Ac4O4Br3Cl (I4mm)

This crystal was modelled from AcOCl (P4/nmm) by replacing 75% of the Cl by Br in an ordered pattern.

Method
Our DFT code relaxed the cell in r2SCAN, with our DFT code's soft PAW datasets, plane waves to 590 eV, Gaussian smearing of 0.02 eV. That geometry also served for the hybrid PBE0 (VASP). A copy was also relaxed with PBEsol (our DFT code).

Computing times, on virtual CPUs of a shared Intel Xeon (Granite Rapids) server
Method | k-points | One run
r2SCAN (our DFT code) | 5×5×5 | 3.1 min on 2 CPUs
PBEsol (our DFT code) | 5×5×5 | 4.2 min on 1 CPU
PBE0 (VASP) | 3×3×3 | not given
One run is the wall time to compute the 12-atom cell from scratch, at fixed geometry with those k-points, plus any analysis of its bands, orbitals and charges, which differs between methods.

Spin-orbit coupling is left out of the properties listed below, though the crystal holds Ac. The formation energy's elemental references include the Br2 molecule.

Structure
data_Ac4O4Br3Cl
_symmetry_space_group_name_H-M 'I4mm'
_symmetry_Int_Tables_number 107
_cell_length_a 6.073
_cell_length_b 6.073
_cell_length_c 14.999
_cell_angle_alpha 90
_cell_angle_beta 90
_cell_angle_gamma 90
loop_
_atom_site_label
_atom_site_fract_x
_atom_site_fract_y
_atom_site_fract_z
O1 0.2494 0.2494 0.2507
Br1 0 0.5 0.0661
Br2 0 0 0.4335
Cl1 0 0 0.9265
Ac1 0 0 0.6685
Ac2 0 0 0.167
Ac3 0 0.5 0.3348

Properties
Property | r2SCAN | PBE0 | PBEsol
Band gap (eV) | 4.79 | 6.30 | 4.03
Formation energy (eV/atom) | −3.403 | n/a | −3.137
Volume per atom (Å³) | 23.05 | n/a | 22.11
Mean static permittivity | 13.3 | n/a | 13.8
Bulk modulus (GPa) | n/a | n/a | 63
Harmonic-mean electron mass (m_e) | 0.507 | n/a | 0.492

In r2SCAN the gap is direct in this ordered cell; the valence edge is mainly O p and Br p; the conduction edge is mainly Ac d and Ac f.

Stability
At 0 K, r2SCAN finds no imaginary vibration at the zone centre. Its r2SCAN energy of mixing from AcOCl and AcOBr in the P4/nmm structure is +4 meV/atom.